Relaxed structures: Cu2HgSnSe2Te2

One point defect at a time was put into Cu2HgSnSe2Te2: Cu vacancy; Se-on-Te antisite. The perfect cell has 32 atoms. Its lattice was held, and the atoms relaxed.

Cu2HgSnSe2Te2 (Fmm2), relaxed in r2SCAN+D3(BJ)-ATM:
{"group": "Fmm2", "cell": {"a": 8.539, "b": 8.56, "c": 11.846}, "sites": [["Cu", "8b", 0.25, 0.25, 0.001], ["Hg", "4a", 0, 0, 0.2335], ["Se", "8d", 0.2425, 0, 0.5987], ["Sn", "4a", 0, 0, 0.7323], ["Te", "8c", 0, 0.2469, 0.8833]]}

A neutral Cu vacancy in Cu2HgSnSe2Te2 (Fmm2), 32-atom cell, relaxed in r2SCAN:
{"group": "C2", "cell": {"a": 19.225, "b": 11.904, "c": 8.574, "beta": 116.49}, "sites": [["Cu", "2a", 0, 0.8734, 0], ["Cu", "2b", 0, 0.3852, 0.5], ["Cu", "2b", 0, 0.8774, 0.5], ["Cu", "4c", 0.2471, 0.8708, 0.7486], ["Cu", "4c", 0.2498, 0.3736, 0.7474], ["Hg", "4c", 0.1186, 0.6348, 0.8675], ["Hg", "4c", 0.1245, 0.147, 0.361], ["Se", "4c", 0.1229, 0.7745, 0.6176], ["Se", "4c", 0.1243, 0.2765, 0.629], ["Se", "4c", 0.125, 0.7738, 0.1339], ["Se", "4c", 0.1282, 0.28, 0.1139], ["Sn", "4c", 0.1234, 0.6401, 0.3757], ["Sn", "4c", 0.1279, 0.1456, 0.8779], ["Te", "4c", 0.0025, 0.9953, 0.7537], ["Te", "4c", 0.0049, 0.4848, 0.2405], ["Te", "4c", 0.2493, 0.9916, 0.9998], ["Te", "4c", 0.2495, 0.9932, 0.5017]]}

A neutral Cu vacancy in Cu2HgSnSe2Te2 (Fmm2), 32-atom cell, relaxed in PBEsol:
{"group": "C2", "cell": {"a": 19.013, "b": 11.827, "c": 8.519, "beta": 116.62}, "sites": [["Cu", "2a", 0, 0.1267, 0], ["Cu", "2b", 0, 0.1225, 0.5], ["Cu", "2b", 0, 0.614, 0.5], ["Cu", "4c", 0.2472, 0.1293, 0.7462], ["Cu", "4c", 0.2499, 0.1266, 0.2474], ["Hg", "4c", 0.1183, 0.3649, 0.3687], ["Hg", "4c", 0.1244, 0.8507, 0.8878], ["Se", "4c", 0.1227, 0.2252, 0.6251], ["Se", "4c", 0.1241, 0.7213, 0.6222], ["Se", "4c", 0.1249, 0.2255, 0.1185], ["Se", "4c", 0.1264, 0.716, 0.1392], ["Sn", "4c", 0.1228, 0.3612, 0.8705], ["Sn", "4c", 0.1278, 0.8536, 0.3776], ["Te", "4c", 0.0014, 0.0061, 0.2501], ["Te", "4c", 0.0039, 0.52, 0.7721], ["Te", "4c", 0.2479, 0.0082, 0.9958], ["Te", "4c", 0.2499, 0.0102, 0.4993]]}

A neutral Se-on-Te antisite in Cu2HgSnSe2Te2 (Fmm2), 32-atom cell, relaxed in r2SCAN:
32
Lattice="0 8.5745 0 8.6035 4.2872 5.9518 8.6035 4.2872 -5.9518" pbc="T T T"
Hg 4.339 4.287 -2.884
Sn 8.524 4.287 -2.849
Sn 4.303 8.574 -2.78
Hg 8.601 8.574 -2.806
Sn 12.912 8.574 -2.749
Hg 12.898 12.862 -2.731
Se 8.581 6.349 -1.22
Se 4.317 6.478 -1.217
Se 4.317 10.671 -1.217
Se 8.581 10.8 -1.22
Se 12.929 6.52 -1.137
Se 12.929 10.629 -1.137
Cu 2.176 2.141 -0.023
Cu 2.176 6.434 -0.023
Cu 6.45 6.436 -0.015
Cu 10.735 6.428 -0.037
Cu 6.45 10.713 -0.015
Cu 10.735 10.721 -0.037
Cu 15.073 10.611 0.098
Cu 15.073 15.112 0.098
Te 2.197 4.287 1.39
Te 6.423 4.287 1.393
Te 2.124 8.574 1.393
Te 6.468 8.574 1.404
Te 10.699 8.574 1.376
Se 15.117 8.574 1.428
Te 10.771 12.862 1.383
Te 15.021 12.862 1.373
Hg 8.601 4.287 3.176
Sn 8.588 8.574 3.224
Se 8.602 6.48 4.807
Se 8.602 10.668 4.807

A neutral Se-on-Te antisite in Cu2HgSnSe2Te2 (Fmm2), 32-atom cell, relaxed in PBEsol:
32
Lattice="0 8.5188 0 8.4988 4.2594 5.9136 8.4988 4.2594 -5.9136" pbc="T T T"
Hg 4.293 4.259 -2.847
Sn 8.418 4.259 -2.835
Sn 4.25 8.519 -2.765
Hg 8.491 8.519 -2.77
Sn 12.752 8.519 -2.737
Hg 12.746 12.778 -2.696
Se 8.479 6.328 -1.196
Se 4.265 6.415 -1.194
Se 4.265 10.622 -1.194
Se 8.479 10.71 -1.196
Se 12.772 6.457 -1.114
Se 12.772 10.58 -1.114
Cu 2.15 2.126 -0.023
Cu 2.15 6.392 -0.023
Cu 6.373 6.394 -0.016
Cu 10.606 6.387 -0.036
Cu 6.373 10.644 -0.016
Cu 10.606 10.651 -0.036
Cu 14.888 10.541 0.097
Cu 14.888 15.016 0.097
Te 10.589 8.519 1.347
Te 14.855 12.778 1.339
Te 2.148 4.259 1.359
Te 6.364 4.259 1.362
Te 2.122 8.519 1.366
Te 6.371 8.519 1.373
Se 14.908 8.519 1.391
Te 10.619 12.778 1.354
Hg 8.495 4.259 3.174
Sn 8.483 8.519 3.199
Se 8.496 6.418 4.792
Se 8.496 10.62 4.792

A neutral Se-on-Te antisite in Cu2HgSnSe2Te2 (Fmm2), 32-atom cell, relaxed in r2SCAN+D3(BJ)-ATM:
32
Lattice="0 8.5387 0 8.5604 4.2693 5.9228 8.5604 4.2693 -5.9228" pbc="T T T"
Hg 4.319 4.269 -2.868
Sn 8.482 4.269 -2.837
Sn 4.28 8.539 -2.767
Hg 8.557 8.539 -2.787
Sn 12.847 8.539 -2.737
Hg 12.835 12.808 -2.71
Se 8.537 6.323 -1.213
Se 4.296 6.448 -1.211
Se 4.296 10.629 -1.211
Se 8.537 10.754 -1.213
Se 12.865 6.492 -1.128
Se 12.865 10.585 -1.128
Cu 2.166 2.131 -0.025
Cu 2.166 6.407 -0.025
Cu 6.417 6.41 -0.016
Cu 10.681 6.401 -0.039
Cu 6.417 10.667 -0.016
Cu 10.681 10.676 -0.039
Cu 14.998 10.567 0.097
Cu 14.998 15.049 0.097
Te 2.183 4.269 1.382
Te 6.393 4.269 1.383
Te 2.119 8.539 1.386
Te 6.433 8.539 1.396
Te 10.648 8.539 1.367
Se 15.04 8.539 1.418
Te 10.713 12.808 1.375
Te 14.948 12.808 1.364
Hg 8.556 4.269 3.165
Sn 8.545 8.539 3.207
Se 8.558 6.452 4.785
Se 8.558 10.625 4.785
